Crystal record: V2CuGa (P4/mmm)

V2CuGa was modelled from V2CuAl (P4/mmm) by replacing Al by Ga.

How was it computed?
The geometry is from r2SCAN (our DFT code, 500 eV cutoff) under symmetry constraints. Values from the hybrid HSE06 (our DFT code) follow a separate relaxation.

Computing times, on virtual CPUs of a shared AMD EPYC server
Method | k-points | One run
r2SCAN (our DFT code) | 11×11×9 | 30 s on 1 CPU
revTPSS (VASP) | 11×11×9 | not given
rMS-RPBEl (VASP) | 11×11×9 | not given
HSE06 (our DFT code) | 9×9×7 | 82 s on 2 CPUs
HISS (our DFT code) | 9×9×7 | 67 s on 2 CPUs
One run is the wall time to compute the 4-atom cell from scratch, at fixed geometry with those k-points, plus any analysis of its bands, orbitals and charges, which differs between methods.

The plasma energy is the unscreened one, from the bands' slopes on the Fermi surface, which was sampled on a fine grid of its own, and not on the k-mesh. It is not the plasmon's energy, which is shifted by transitions between bands. Among metals that have been measured, Drude fits to optical data mostly come within 10% of such values for simple and noble metals. They are up to about 40% lower for transition metals and their compounds, and lower still for strongly correlated ones. The mean over directions is a root mean square. The resistivity is only the part that phonons cause in a perfect, ordered crystal, by the Boltzmann equation with harmonic phonons and no thermal expansion. In tests, half of 74 compounds measured 1.1 to 2 times r2SCAN's value, or 1.2 to 2.1 times PBEsol's, in part from their defects. A quarter measured more, carbides often several times as much, and a few about a third less than was computed. The mean over directions is the inverse of the mean conductivity, and is near a polycrystal's value. HSE06 tends to make a metal's bands too wide and its moments too large, so a GGA is often nearer to measurement.

Where are the atoms?
The crystal is tetragonal (P4/mmm). Its primitive cell in extended XYZ format, in Å:
4
Lattice="3.5799 0 0 0 3.5799 0 0 0 4.0401" pbc="T T T"
Ga 1.79 1.79 0
V 0 1.79 2.02
V 1.79 0 2.02
Cu 0 0 0

What does the calculation predict?
Property | r2SCAN | HSE06
Formation energy (eV/atom) | −0.163 | −0.160
Volume per atom (Å³) | 12.94 | 12.95
Resistivity from phonons at 300 K (mean over directions), in μΩ cm | 16.8 | n/a
Drude plasma energy (mean over directions), in eV | 5.10 | n/a

It has no band gap in r2SCAN, and the states at the Fermi level are mainly V d. It has none in HSE06 or HISS either.

What is known of its stability?
At 0 K, r2SCAN finds no imaginary vibration in a supercell of 192 atoms.